Computed properties of Sr4Pd3Au5Sn2Ge6 (Fmm2)

Sr4Pd3Au5Sn2Ge6 was modelled from Sr2Pd4SnGe3 (P-4m2) by replacing 62.5% of the Pd by Au in an ordered pattern.

We optimised the atoms and lattice with plane-wave r2SCAN in our DFT code, keeping the symmetry. We then ran the hybrid HSE06 (our DFT code) on the result. For comparison we relaxed it with PBEsol (our DFT code) and the machine-learned potential PET-OMAD-S.

Computing times, on virtual CPUs of a shared AMD EPYC server
Method | k-points | One run
r2SCAN (our DFT code) | 6×6×6 | 2.9 min on 4 CPUs
r2SCAN (VASP) | 6×6×6 | not given
PBEsol (our DFT code) | 6×6×6 | 3.8 min on 2 CPUs
r2SCAN+SOC (our DFT code) | 6×6×6 | 4.5 min on 12 CPUs
HSE06 (our DFT code) | 6×6×6 | 2.6 min on 16 CPUs
PET-OMAD-S | n/a | under 1 s on 1 CPU
One run is the wall time to compute the 20-atom cell from scratch, at fixed geometry with those k-points, plus any analysis of its bands, orbitals and charges, which differs between methods.

HSE06 tends to make a metal's bands too wide and its moments too large, so a GGA is often nearer to measurement. The density of states is a broadened average over interpolated bands, and can be 20% or more from the value at the Fermi level itself.

Method | Formation energy (eV/atom) | Volume per atom (Å³) | Bulk modulus (GPa) | Density of states within 0.4 eV of E_F (states/eV per atom)
r2SCAN | −0.597 | 21.67 | n/a | 0.44
HSE06 | n/a | n/a | n/a | 0.39
PBEsol | −0.613 | 21.17 | n/a | 0.46
PET-OMAD-S | −0.612 | 21.15 | 80 | n/a

It has no band gap in r2SCAN. It has none in HSE06 either.

At 0 K, PET-OMAD-S finds a vibration that is very soft or unstable.

data_Sr4Pd3Au5Sn2Ge6
_symmetry_space_group_name_H-M 'Fmm2'
_symmetry_Int_Tables_number 42
_cell_length_a 8.966
_cell_length_b 8.977
_cell_length_c 21.539
_cell_angle_alpha 90
_cell_angle_beta 90
_cell_angle_gamma 90
loop_
_atom_site_label
_atom_site_fract_x
_atom_site_fract_y
_atom_site_fract_z
Ge1 0.2428 0 0.0029
Ge2 0.25 0.25 0.3087
Ge3 0 0 0.1846
Ge4 0 0 0.6931
Sr1 0.25 0.25 0.1309
Sr2 0 0 0.8689
Sr3 0 0 0.3714
Au1 0.2436 0 0.2497
Pd1 0 0.2462 0.2496
Au2 0.25 0.25 0.4264
Pd2 0 0 0.0687
Au3 0 0 0.5746
Sn1 0 0.248 0.0011